Crystal record: Co3Cu2Al8 (Cmmm)

The starting structure is a calculated one from the Alexandria database (agm005621735).

How was it computed?
Our DFT code relaxed the cell in r2SCAN, with our DFT code's soft PAW datasets, plane waves to 500 eV, Gaussian smearing of 0.1 eV. That geometry also served for the hybrid HSE06 (our DFT code). A copy was also relaxed with PBEsol (our DFT code) and the machine-learned potential PET-OMat-S.

Computing times, on virtual CPUs of a shared Intel Xeon server
Method | k-points | One run
r2SCAN (our DFT code) | 5×5×7 | 96 s on 1 CPU
r2SCAN (VASP) | 5×5×7 | not given
PBEsol (our DFT code) | 5×5×7 | 1.8 min on 1 CPU
r2SCAN+rVV10 (our DFT code) | 5×5×7 | 81 s on 1 CPU
v2-sregTM (VASP) | 5×5×7 | not given
HSE06 (our DFT code) | 5×5×7 | 90 s on 6 CPUs
PET-OMat-S | n/a | under 1 s on 1 CPU
One run is the wall time to compute the 13-atom cell from scratch, at fixed geometry with those k-points, plus any analysis of its bands, orbitals and charges, which differs between methods.

The properties listed below are for a state with no moment on Co. HSE06 tends to make a metal's bands too wide and its moments too large, so a GGA is often nearer to measurement. The density of states is a broadened average over interpolated bands, and can be 20% or more from the value at the Fermi level itself.

Where are the atoms?
Orthorhombic, Cmmm (No. 65), with a = 8.011 Å, b = 11.364 Å, c = 4.027 Å
Al 4j (0, 0.1242, 1/2), 4j (0, 0.3836, 1/2), 8p (0.259, 0.1192, 0)
Co 2a (0, 0, 0), 4h (0.242, 0, 1/2)
Cu 4i (0, 0.2455, 0)

What does the calculation predict?
Property | r2SCAN | HSE06 | PBEsol | PET-OMat-S
Formation energy (eV/atom) | −0.330 | n/a | −0.362 | −0.361
Volume per atom (Å³) | 14.10 | n/a | 14.04 | 14.41
Bulk modulus (GPa) | n/a | n/a | 128 | 113
Density of states within 0.4 eV of E_F (states/eV per atom) | 0.35 | 0.25 | 0.39 | n/a
Shear modulus (GPa) | n/a | n/a | 74 | 57
Debye temperature from elasticity (K) | n/a | n/a | 541 | 480
Highest phonon at Γ (cm⁻¹) | n/a | n/a | 380 | 363

It has no band gap in r2SCAN. It has none in HSE06 either. The force field EAM has no result, as its cell changes shape by over a third as it relaxes.

What is known of its stability?
At 0 K, PBEsol finds no imaginary vibration at the zone centre.